Relaxed structures: Zn3SiGe2N6

One point defect at a time was put into Zn3SiGe2N6: Zn vacancy (site 1 of 2); Zn vacancy (site 2 of 2). The perfect cell has 36 atoms. Its lattice was held, and the atoms relaxed.

Zn3SiGe2N6 (C2/m), relaxed in r2SCAN (VASP):
{"group": "C2/m", "cell": {"a": 5.049, "b": 8.748, "c": 5.282, "beta": 108.53}, "sites": [["Ge", "4g", 0, 0.1665, 0], ["N", "4i", 0.2499, 0, 0.2103], ["N", "8j", 0.2308, 0.3396, 0.2141], ["Si", "2b", 0, 0.5, 0], ["Zn", "2c", 0, 0, 0.5], ["Zn", "4h", 0, 0.3348, 0.5]]}

A neutral Zn vacancy (site 1 of 2) in Zn3SiGe2N6 (C2/m), 36-atom cell, relaxed in r2SCAN (VASP):
35
Lattice="-2.9179 -3.3661 -5.0083 1.4562 4.21 -5.0083 5.8278 -3.3647 -5.0048" pbc="T T T"
Zn 2.842 -3.267 -12.492
N 2.982 -5.009 -11.101
N 4.371 -2.591 -11.073
N -0.059 -0.034 -11.051
N 3.03 0.044 -11.06
N 5.756 0.02 -11.081
N 1.4 -2.554 -11.029
Ge 1.43 -4.214 -9.961
Ge 2.883 -1.672 -10.042
Si 4.366 0.85 -9.999
N 1.382 -0.876 -8.961
N 2.979 -3.393 -8.948
N 4.367 -0.78 -8.921
Zn 2.842 -5.039 -7.509
Zn -1.419 -2.58 -7.513
Zn 1.412 -2.596 -7.511
Zn 4.353 -2.517 -7.501
Zn 0.01 -0.01 -7.52
Zn 3.002 0.159 -7.511
N 2.916 -1.762 -6.061
N -0.062 -1.637 -6.073
N 1.507 0.871 -6.1
Ge 0.002 -3.389 -5.06
Ge 1.477 -0.86 -4.979
Si -1.465 -0.849 -5.008
Ge 0.004 1.695 -5.008
Si 2.92 1.686 -5.022
Ge 1.453 4.205 -5.008
N 1.454 -2.585 -3.992
N 4.366 -2.589 -3.971
N 2.889 0.125 -3.962
N -1.463 -2.443 -3.92
N -0.063 -0.031 -3.948
N 1.505 2.474 -3.941
Zn 0.116 -1.693 -2.529

A neutral Zn vacancy (site 1 of 2) in Zn3SiGe2N6 (C2/m), 36-atom cell, relaxed in PBEsol (VASP):
35
Lattice="-2.9181 -3.3642 -5.0033 1.4544 4.2092 -5.0033 5.8246 -3.3628 -4.9976" pbc="T T T"
Zn 2.841 -3.265 -12.478
N 2.982 -5.005 -11.097
N 4.37 -2.593 -11.065
N 3.03 0.046 -11.055
N 5.75 0.02 -11.074
N 1.396 -2.555 -11.022
N -0.064 -0.033 -11.043
Ge 2.88 -1.67 -10.032
Si 4.363 0.85 -9.986
Ge 1.427 -4.209 -9.949
N 2.978 -3.388 -8.936
N 1.377 -0.875 -8.944
N 4.361 -0.777 -8.908
Zn 2.843 -5.035 -7.5
Zn -1.421 -2.573 -7.504
Zn 1.412 -2.59 -7.502
Zn 4.349 -2.516 -7.492
Zn 0.007 -0.009 -7.512
Zn 2.996 0.155 -7.502
N 2.915 -1.763 -6.06
N -0.062 -1.632 -6.069
N 1.508 0.87 -6.097
Ge 0.002 -3.387 -5.055
Ge 1.475 -0.859 -4.972
Si -1.465 -0.848 -5.003
Ge 0.002 1.694 -5.003
Si 2.915 1.686 -5.018
Ge 1.451 4.204 -5.003
N 1.45 -2.586 -3.982
N 4.365 -2.59 -3.961
N -1.464 -2.438 -3.908
N -0.069 -0.03 -3.939
N 2.886 0.129 -3.95
N 1.503 2.471 -3.93
Zn 0.113 -1.689 -2.526

A neutral Zn vacancy (site 2 of 2) in Zn3SiGe2N6 (C2/m), 36-atom cell, spin-polarized, relaxed in r2SCAN (VASP):
{"group": "C2/m", "cell": {"a": 10.158, "b": 8.748, "c": 8.386, "beta": 117.07}, "sites": [["Ge", "4g", 0, 0.3318, 0], ["Ge", "8j", 0.164, 0.1646, 0.3372], ["N", "4i", 0.0142, 0, 0.2303], ["N", "4i", 0.152, 0.5, 0.0982], ["N", "4i", 0.1802, 0.5, 0.5691], ["N", "8j", 0.0144, 0.3403, 0.2493], ["N", "8j", 0.1485, 0.1603, 0.0794], ["N", "8j", 0.1924, 0.1663, 0.5906], ["Si", "2a", 0, 0, 0], ["Si", "4i", 0.1683, 0.5, 0.3349], ["Zn", "4h", 0, 0.3221, 0.5], ["Zn", "4i", 0.1672, 0.5, 0.8298], ["Zn", "8j", 0.1622, 0.1597, 0.8227]]}

A neutral Zn vacancy (site 2 of 2) in Zn3SiGe2N6 (C2/m), 36-atom cell, spin-polarized, relaxed in PBEsol (VASP) (doubtful):
{"group": "C2/m", "cell": {"a": 10.148, "b": 8.745, "c": 8.379, "beta": 117.03}, "sites": [["Ge", "4g", 0, 0.3317, 0], ["Ge", "8j", 0.1639, 0.1646, 0.3373], ["N", "4i", 0.0143, 0, 0.2307], ["N", "4i", 0.1521, 0.5, 0.0981], ["N", "4i", 0.1797, 0.5, 0.5691], ["N", "8j", 0.0143, 0.3409, 0.2497], ["N", "8j", 0.1488, 0.1601, 0.0783], ["N", "8j", 0.1923, 0.1666, 0.5913], ["Si", "2a", 0, 0, 0], ["Si", "4i", 0.1681, 0.5, 0.3347], ["Zn", "4h", 0, 0.3215, 0.5], ["Zn", "4i", 0.1673, 0.5, 0.829], ["Zn", "8j", 0.1625, 0.1594, 0.8235]]}
